HfZrTiVS8 (P2/m)

HfZrTiVS8 was derived from HfZrSn2S8 (P2/m; itself made from SnS2 by substitution) by replacing 50% of the Sn by Ti in an ordered pattern, then replacing Sn by V.

How was it computed?
The geometry is from r2SCAN+rVV10 (VASP, 500 eV cutoff) under symmetry constraints. Single-point runs followed with LDA (GPAW). Values from rev-vdW-DF2 (VASP) follow a separate relaxation.

Computing times, on virtual CPUs of a shared AMD EPYC server
Method | k-points | One run
r2SCAN+rVV10 (VASP) | 5×9×3 | not given
rev-vdW-DF2 (VASP) | 5×9×3 | not given
LDA (GPAW) | 5×9×3 | 5.7 min on 8 CPUs
HSE06 (VASP) | 3×5×2 | not given
PBEsol+DMFT (w2dynamics) | 10×6×4 | not given
One run is the wall time to compute the 12-atom cell from scratch, at fixed geometry with those k-points, plus any analysis of its bands, orbitals and charges, which differs between methods. DMFT's k-points and times are for primitive cells, which can have fewer atoms, and one run covers its bands and all the iterations of its loop.

r2SCAN+rVV10 tends to overstate a metal's moments. The formation energy's elemental references include the S8 molecule. Optical values are for the mean permittivity over polarisations, from direct transitions, broadened by 0.1 eV or more, and lack excitons, local fields and phonons. They have a k-mesh of their own (8×12×4), which can leave them a few per cent off. Where d or f shells are partly filled, semilocal DFT can put their empty levels several eV too low, or make an insulator a metal, and the spectrum is then far off. The spins were started parallel, and another order may lie lower.

Where are the atoms?
data_HfZrTiVS8
_symmetry_space_group_name_H-M 'P2/m'
_symmetry_Int_Tables_number 10
_cell_length_a 6.077
_cell_length_b 3.508
_cell_length_c 11.536
_cell_angle_alpha 90
_cell_angle_beta 90.02
_cell_angle_gamma 90
loop_
_atom_site_label
_atom_site_fract_x
_atom_site_fract_y
_atom_site_fract_z
S1 0.6537 0 0.1228
S2 0.1781 0.5 0.6248
S3 0.3489 0 0.3807
S4 0.1803 0.5 0.127
Zr1 0 0 0
Ti1 0.5 0.5 0
V1 0.5 0.5 0.5
Hf1 0 0 0.5

What does the calculation predict?
Formation energy (eV/atom): r2SCAN+rVV10 gives −1.563, rev-vdW-DF2 gives −1.433
Spin moment per atom (μB): r2SCAN+rVV10 gives 0.08, rev-vdW-DF2 gives 0.08, LDA gives 0.08
Volume per atom (Å³): r2SCAN+rVV10 gives 20.50, rev-vdW-DF2 gives 19.99
Reflectance at 589 nm (%): r2SCAN+rVV10 gives 40.9, rev-vdW-DF2 gives 44.9
Refractive index at 589 nm: r2SCAN+rVV10 gives 3.59, rev-vdW-DF2 gives 2.69

It has no band gap in r2SCAN+rVV10, and the states at the Fermi level are mainly V d and S p. Dynamical mean-field theory (PBEsol+DMFT in w2dynamics; U = 4.9 eV and J = 0.64 eV on V d; a static U of 3 eV on S p) describes the paramagnet at 600 K. Such results depend on U and J, and some true Mott insulators stay metals. The paramagnet is a Fermi liquid. It has a mass enhancement of 1.8 and unscreened d moments of up to 1.0 μB.